Computed properties of K6Na6BiAs3 (Cm)

This crystal was modelled from K3Na3Bi2 (P3m1) by replacing 75% of the Bi by Sb in an ordered pattern, then replacing Sb by As.

Method
VASP relaxed the cell in r2SCAN, with PBE PAW potentials (Na_pv, K_sv, As, Bi_d), a 450 eV cutoff, Gaussian smearing of 0.02 eV. A copy was also relaxed with PBEsol (VASP).

Computing times, on virtual CPUs of a shared Intel Xeon server
Method | k-points | One run
r2SCAN (VASP) | 5×3×5 | not given
r2SCAN (GPAW) | 5×3×5 | 30 min on 8 CPUs
PBEsol (VASP) | 5×3×5 | not given
r2SCAN0 (VASP) | 3×2×3 | not given
HSE06 (VASP) | 3×2×3 | not given
One run is the wall time to compute the 16-atom cell from scratch, at fixed geometry with those k-points, plus any analysis of its bands, orbitals and charges, which differs between methods.

Spin-orbit coupling is left out of the properties listed below, though the crystal holds Bi.

Structure
The crystal is monoclinic (Cm). Its primitive cell in extended XYZ format, in Å:
16
Lattice="-5.3641 0 0 0 9.2814 -0.0083 2.682 -4.6314 -10.3085" pbc="T T T"
Na -2.682 7.758 -1.607
Na 0 3.031 -1.534
Na 0 -3.069 -8.716
Na -2.682 1.543 -8.664
Na 0 6.061 -3.095
Na -2.682 1.709 -3.164
K -2.682 4.614 -10.154
K -2.682 4.666 -0.025
K -2.682 4.63 -6.861
K 0 0.016 -6.969
K -2.682 -1.628 -5.08
K 0 3.188 -5.054
As -2.682 4.67 -3.32
As -2.682 -1.539 -8.687
As 0 3.1 -8.624
Bi 0 -0.001 -3.278

Properties
Band gap (eV): r2SCAN gives 0.45, PBEsol gives 0.03
Formation energy (eV/atom): r2SCAN gives −0.506, PBEsol gives −0.364
Volume per atom (Å³): r2SCAN gives 32.09, PBEsol gives 31.70

In r2SCAN the gap is direct; the valence edge is mainly Bi p and As p; the conduction edge is mainly As s and Na s. r2SCAN0 typically makes a semiconductor's gap 0.7 eV too wide. The hybrid r2SCAN0 in the program VASP disagrees on the band gap, giving 1.33 eV.

Stability
At 0 K, the machine-learned potential PET-MAD-S 1.6 finds no imaginary vibration in a supercell of 32 atoms.